Relaxed structures: Y3GaS6

In Y3GaS6, one Ga atom in 4 was replaced by Ge, In or Pb. All runs used one cell of 40 atoms, in which the atoms and the lattice relaxed.

Ge substituting for Ga in Y3GaS6 (Cmc21), 1 in 4, spin-polarized, relaxed in HSE06:
40
Lattice="5.3287 -6.6212 6.4677 5.3287 6.6544 6.5017 -5.3287 6.6544 6.5017" pbc="T T T"
Y 0 1.332 3.23
S 0 3.724 4.85
S 1.727 0.406 5.147
S 3.572 3.555 5.225
Y 5.329 5.339 6.517
Y 3.358 1.348 7.046
Ga 5.329 -2.633 7.276
Ge 0 4.041 7.32
S 5.329 -0.515 8.215
S 5.329 2.883 8.293
S 3.558 -3.52 8.398
S 1.723 -0.347 8.383
S 0 6.179 8.365
S -3.593 6.267 8.405
S 3.593 6.267 8.405
S -1.753 3.119 8.51
S 1.753 3.119 8.51
Y 0 1.321 9.773
Y 3.358 -1.318 10.255
Y 7.299 -1.318 10.255
Y -1.982 5.353 10.331
Y 1.982 5.353 10.331
Ga 5.329 2.667 10.556
Ga 0 9.322 10.567
S 5.329 0.542 11.495
S 0 3.801 11.52
S 0 7.22 11.532
S 1.742 0.393 11.632
S 8.915 0.393 11.632
S 3.602 7.061 11.648
S 3.581 3.567 11.709
S 7.077 3.567 11.709
S 1.756 10.21 11.727
Y 5.329 5.366 12.995
Y 3.352 1.36 13.535
Y 7.306 1.36 13.535
Y 1.971 8.002 13.548
S 5.329 2.91 14.771
S 1.771 3.134 14.899
S 3.606 6.308 14.885

Ge substituting for Ga in Y3GaS6 (Cmc21), 1 in 4, spin-polarized, relaxed in PBEsol:
40
Lattice="5.2806 -6.5364 6.4023 5.2806 6.5631 6.4298 -5.2806 6.5631 6.4298" pbc="T T T"
Y 0 1.292 3.164
S 0 3.652 4.807
S 1.711 0.434 5.082
S 3.514 3.503 5.178
Y 3.337 1.312 6.99
Ga 5.281 -2.616 7.2
Ge 0 3.966 7.224
S 5.281 -0.493 8.141
S 5.281 2.876 8.181
S 3.505 -3.475 8.338
S 1.706 -0.385 8.285
S -3.56 6.14 8.303
S 0 6.117 8.266
S 3.56 6.14 8.303
S -1.765 3.07 8.429
S 1.765 3.07 8.429
Y 0 1.288 9.638
Y 3.336 -1.28 10.167
Y 7.225 -1.28 10.167
Y -1.952 5.291 10.233
Y 1.952 5.291 10.233
Ga 5.281 2.644 10.437
Ga 0 9.207 10.444
S 5.281 0.514 11.377
S 0 3.71 11.378
S 0 7.096 11.409
S 1.725 0.42 11.505
S 8.836 0.42 11.505
S 3.57 6.997 11.512
S 3.523 3.512 11.597
S 7.039 3.512 11.597
S 1.766 10.066 11.608
Y 5.281 5.297 12.821
Y 0 11.833 12.843
Y 3.334 1.32 13.412
Y 7.227 1.32 13.412
Y 1.944 7.875 13.419
S 5.281 2.901 14.591
S 3.575 6.178 14.715
S 1.776 3.088 14.768

Ge substituting for Ga in Y3GaS6 (Cmc21), 1 in 4, spin-polarized, relaxed in r2SCAN:
40
Lattice="5.3416 -6.6235 6.4703 5.3416 6.6618 6.5095 -5.3416 6.6618 6.5095" pbc="T T T"
Y 0 1.326 3.226
S 0 3.718 4.859
S 1.734 0.422 5.15
S 3.581 3.563 5.226
Y 5.342 5.349 6.518
Y 3.368 1.349 7.058
Ga 5.342 -2.637 7.283
Ge 0 4.045 7.324
S 5.342 -0.517 8.219
S 5.342 2.893 8.308
S 3.567 -3.522 8.4
S 1.728 -0.359 8.389
S 0 6.191 8.375
S -3.6 6.258 8.413
S 3.6 6.258 8.413
S -1.758 3.121 8.511
S 1.758 3.121 8.511
Y 0 1.321 9.773
Y 3.369 -1.311 10.27
Y 7.315 -1.311 10.27
Y -1.983 5.364 10.347
Y 1.983 5.364 10.347
Ga 5.342 2.677 10.568
Ga 0 9.34 10.581
S 5.342 0.549 11.501
S 0 3.802 11.539
S 0 7.235 11.541
S 1.748 0.413 11.641
S 8.935 0.413 11.641
S 3.59 3.576 11.714
S 7.093 3.576 11.714
S 3.608 7.083 11.659
S 1.761 10.225 11.736
Y 5.342 5.377 13.001
Y 3.363 1.364 13.554
Y 7.32 1.364 13.554
Y 1.974 8.011 13.568
S 5.342 2.927 14.791
S 1.775 3.14 14.909
S 3.613 6.302 14.898

In substituting for Ga in Y3GaS6 (Cmc21), 1 in 4, relaxed in HSE06:
40
Lattice="5.3385 -6.6516 6.4785 5.3385 6.6541 6.4811 -5.3385 6.6541 6.4811" pbc="T T T"
Y 0 1.301 3.216
S 0 3.745 4.826
S 1.728 0.403 5.141
S 3.577 3.557 5.213
Y 5.339 5.334 6.499
Y 3.369 1.332 7.053
In 0 3.965 7.228
Ga 5.339 -2.656 7.278
S 5.339 -0.537 8.22
S 5.339 2.874 8.271
S 0 6.202 8.298
S 3.577 -3.552 8.413
S 1.725 -0.382 8.367
S -3.593 6.262 8.377
S 3.593 6.262 8.377
S -1.837 3.05 8.567
S 1.837 3.05 8.567
Y 0 1.295 9.762
Y 3.342 -1.323 10.247
Y 7.335 -1.323 10.247
Y -1.99 5.337 10.306
Y 1.99 5.337 10.306
Ga 5.339 2.661 10.534
Ga 0 9.32 10.54
S 5.339 0.535 11.47
S 0 3.793 11.503
S 0 7.213 11.495
S 1.74 0.373 11.63
S 8.937 0.373 11.63
S 3.611 7.058 11.622
S 3.59 3.556 11.697
S 7.087 3.556 11.697
S 1.762 10.211 11.694
Y 5.339 5.349 12.963
Y 3.368 1.343 13.526
Y 7.309 1.343 13.526
Y 1.97 7.986 13.534
S 5.339 2.904 14.757
S 3.613 6.272 14.848
S 1.761 3.103 14.894

In substituting for Ga in Y3GaS6 (Cmc21), 1 in 4, relaxed in PBEsol:
40
Lattice="5.2892 -6.5585 6.4143 5.2892 6.5665 6.4225 -5.2892 6.5665 6.4225" pbc="T T T"
Y 0 1.269 3.151
S 0 3.664 4.757
S 1.711 0.435 5.082
S 3.52 3.508 5.176
Y 3.345 1.305 7.001
Ga 5.289 -2.628 7.206
In 0 3.898 7.156
S 5.289 -0.505 8.153
S 5.289 2.87 8.174
S 0 6.14 8.239
S 3.52 -3.496 8.347
S 1.709 -0.406 8.278
S -3.558 6.143 8.29
S 3.558 6.143 8.29
S -1.847 3.015 8.509
S 1.847 3.015 8.509
Y 0 1.27 9.64
Y 3.323 -1.282 10.167
Y 7.255 -1.282 10.167
Y -1.958 5.287 10.228
Y 1.958 5.287 10.228
Ga 5.289 2.644 10.43
Ga 0 9.211 10.437
S 5.289 0.512 11.373
S 0 3.713 11.378
S 0 7.101 11.399
S 1.724 0.406 11.512
S 8.855 0.406 11.512
S 3.578 7.002 11.505
S 3.533 3.509 11.599
S 7.046 3.509 11.599
S 1.77 10.074 11.598
Y 5.289 5.291 12.811
Y 0 11.838 12.832
Y 3.347 1.314 13.414
Y 7.231 1.314 13.414
Y 1.944 7.872 13.424
S 5.289 2.902 14.597
S 3.58 6.16 14.701
S 1.769 3.07 14.77

In substituting for Ga in Y3GaS6 (Cmc21), 1 in 4, relaxed in r2SCAN:
40
Lattice="5.3519 -6.6557 6.4859 5.3519 6.6593 6.4896 -5.3519 6.6593 6.4896" pbc="T T T"
Y 0 1.297 3.212
S 0 3.741 4.829
S 1.734 0.419 5.146
S 3.585 3.562 5.216
Y 5.352 5.342 6.502
Y 3.379 1.331 7.068
In 0 3.962 7.234
Ga 5.352 -2.662 7.289
S 5.352 -0.541 8.226
S 5.352 2.882 8.289
S 0 6.205 8.308
S 3.586 -3.556 8.417
S 1.731 -0.397 8.376
S -3.6 6.252 8.387
S 3.6 6.252 8.387
S -1.844 3.049 8.578
S 1.844 3.049 8.578
Y 0 1.291 9.769
Y 3.352 -1.32 10.264
Y 7.351 -1.32 10.264
Y -1.992 5.346 10.325
Y 1.992 5.346 10.325
Ga 5.352 2.669 10.549
Ga 0 9.333 10.555
S 5.352 0.54 11.481
S 0 3.791 11.525
S 0 7.224 11.507
S 1.746 0.389 11.644
S 8.957 0.389 11.644
S 3.618 7.079 11.636
S 3.599 3.562 11.707
S 7.104 3.562 11.707
S 1.767 10.221 11.705
Y 5.352 5.358 12.972
Y 3.379 1.342 13.549
Y 7.325 1.342 13.549
Y 1.973 7.99 13.557
S 5.352 2.914 14.784
S 1.766 3.104 14.906
S 3.621 6.263 14.866

Pb substituting for Ga in Y3GaS6 (Cmc21), 1 in 4, spin-polarized, relaxed in HSE06:
40
Lattice="5.3348 -6.644 6.5162 5.3348 6.6706 6.5431 -5.3348 6.6706 6.5431" pbc="T T T"
Y 0 1.283 3.198
S 0 3.717 4.598
S 1.722 0.426 5.179
S 3.569 3.575 5.267
Y 5.335 5.345 6.563
Y 3.368 1.354 7.115
Pb 0 4.008 7.238
Ga 5.335 -2.638 7.319
S 5.335 -0.515 8.263
S 3.563 -3.546 8.423
S 1.711 -0.352 8.42
S 5.335 2.88 8.362
S -3.577 6.259 8.445
S 3.577 6.259 8.445
S 0 6.311 8.504
S -1.873 3.041 8.741
S 1.873 3.041 8.741
Y 0 1.304 9.876
Y 3.325 -1.304 10.282
Y 7.344 -1.304 10.282
Y -1.996 5.369 10.42
Y 1.996 5.369 10.42
Ga 5.335 2.667 10.632
Ga 0 9.347 10.647
S 5.335 0.526 11.576
S 0 3.83 11.606
S 0 7.26 11.639
S 1.749 0.38 11.727
S 8.921 0.38 11.726
S 3.613 7.097 11.722
S 3.599 3.575 11.805
S 7.071 3.575 11.805
S 1.765 10.246 11.81
Y 5.335 5.383 13.068
Y 3.37 1.368 13.636
Y 7.3 1.368 13.636
Y 1.966 8.025 13.658
S 5.335 2.947 14.895
S 1.772 3.125 14.966
S 3.624 6.318 14.963

Pb substituting for Ga in Y3GaS6 (Cmc21), 1 in 4, spin-polarized, relaxed in PBEsol:
40
Lattice="5.2839 -6.5471 6.4473 5.2839 6.5839 6.4847 -5.2839 6.5839 6.4847" pbc="T T T"
Y 0 1.243 3.133
S 0 3.635 4.527
S 1.704 0.459 5.118
S 3.511 3.527 5.226
Y 3.34 1.335 7.061
Ga 5.284 -2.604 7.245
Pb 0 3.954 7.158
S 5.284 -0.477 8.191
S 1.694 -0.374 8.329
S 5.284 2.88 8.261
S 3.504 -3.486 8.357
S -3.539 6.137 8.357
S 3.539 6.137 8.357
S 0 6.268 8.446
S -1.883 3.006 8.683
S 1.883 3.006 8.683
Y 0 1.282 9.752
Y 3.308 -1.255 10.2
Y 7.26 -1.255 10.2
Y -1.962 5.321 10.34
Y 1.962 5.321 10.34
Ga 5.284 2.653 10.525
Ga 0 9.239 10.542
S 5.284 0.503 11.472
S 0 3.75 11.481
S 0 7.148 11.539
S 1.732 0.418 11.609
S 8.835 0.418 11.609
S 3.58 7.043 11.602
S 3.54 3.529 11.705
S 7.028 3.529 11.705
S 1.773 10.111 11.711
Y 5.284 5.329 12.914
Y 0 11.863 12.96
Y 3.349 1.343 13.523
Y 7.219 1.343 13.523
Y 1.944 7.919 13.546
S 5.284 2.953 14.727
S 1.78 3.098 14.842
S 3.59 6.209 14.813

Pb substituting for Ga in Y3GaS6 (Cmc21), 1 in 4, spin-polarized, relaxed in r2SCAN:
40
Lattice="5.3474 -6.6465 6.5235 5.3474 6.6759 6.5533 -5.3474 6.6759 6.5533" pbc="T T T"
Y 0 1.278 3.194
S 0 3.711 4.594
S 1.727 0.442 5.185
S 3.577 3.581 5.272
Y 5.347 5.353 6.568
Y 3.378 1.355 7.131
Pb 0 4.005 7.241
Ga 5.347 -2.639 7.328
S 5.347 -0.515 8.27
S 3.571 -3.547 8.424
S 1.717 -0.367 8.43
S 5.347 2.889 8.382
S -3.584 6.25 8.458
S 3.584 6.25 8.458
S 0 6.319 8.517
S -1.883 3.039 8.757
S 1.883 3.039 8.757
Y 0 1.301 9.883
Y 3.335 -1.299 10.301
Y 7.36 -1.299 10.301
Y -1.997 5.378 10.442
Y 1.997 5.378 10.442
Ga 5.347 2.675 10.65
Ga 0 9.361 10.667
S 5.347 0.529 11.589
S 0 3.83 11.631
S 1.755 0.397 11.742
S 8.94 0.397 11.742
S 3.62 7.118 11.738
S 0 7.272 11.653
S 3.608 3.581 11.818
S 7.087 3.581 11.818
S 1.771 10.257 11.825
Y 5.347 5.394 13.08
Y 3.381 1.369 13.661
Y 7.314 1.369 13.661
Y 1.97 8.031 13.685
S 5.347 2.96 14.925
S 1.777 3.129 14.977
S 3.63 6.309 14.983
